Trigonal In2SeS from first principles

The starting structure is that of InSe (R3m), with half of the Se replaced by S in one ordered arrangement.

Structure relaxed by PBE+D3(BJ) in the program GPAW. Also run on that structure: the hybrid HSE06@PBE (GPAW) and r2SCAN+D4 (VASP). Relaxed separately: the machine-learned potential SevenNet-0+D3(BJ).

Computing times, on virtual CPUs of a shared server
Method | k-points | One run
PBE+D3(BJ) (GPAW) | 9×9×9 | 5.8 min on 2 CPUs
r2SCAN+D4 (VASP) | 9×9×9 | not given
HSE06@PBE (GPAW) | 5×5×5 | 13 min on 2 CPUs
SevenNet-0+D3(BJ) | n/a | under 1 s on 1 CPU
One run is the wall time to compute the 4-atom cell from scratch, at fixed geometry with those k-points, plus any analysis of its bands, orbitals and charges, which differs between methods.

The HSE06@PBE k-mesh misses a band edge, which was reached by a step of 0.51 eV along the PBE+D3(BJ) bands. The formation energy's elemental references include the S8 molecule.

The crystal is trigonal (R3m). Its primitive cell in POSCAR format:
In2SeS
1.0
3.9487 0 0
-1.9744 -3.4197 0
0 2.2798 -8.1451
S Se In
1 1 2
Direct
0.6172 0.2344 0.8516
0.8319 0.6639 0.4958
0.1112 0.2225 0.3337
0.9973 0.9946 0.9919

Property | Method and value
Band gap (eV) | PBE+D3(BJ) gives 0.50, HSE06@PBE gives 0.97, r2SCAN+D4 gives 0.91
Formation energy (eV/atom) | PBE+D3(BJ) gives −0.542, SevenNet-0+D3(BJ) gives −0.543
Volume per atom (Å³) | PBE+D3(BJ) gives 27.50, SevenNet-0+D3(BJ) gives 28.15
Bulk modulus (GPa) | SevenNet-0+D3(BJ) gives 29
Harmonic-mean electron mass (m_e) | PBE+D3(BJ) gives 0.099
Harmonic-mean hole mass (m_e) | PBE+D3(BJ) gives 0.17
Shear modulus (GPa) | SevenNet-0+D3(BJ) gives 11

In PBE+D3(BJ) the gap is direct; the valence edge is mainly S p and Se p. Local-orbital BLYP+D3 in the program SIESTA disagrees on the band gap, giving 0.06 eV.

At 0 K, PBE+D3(BJ) in the program VASP finds no imaginary vibration at the zone centre.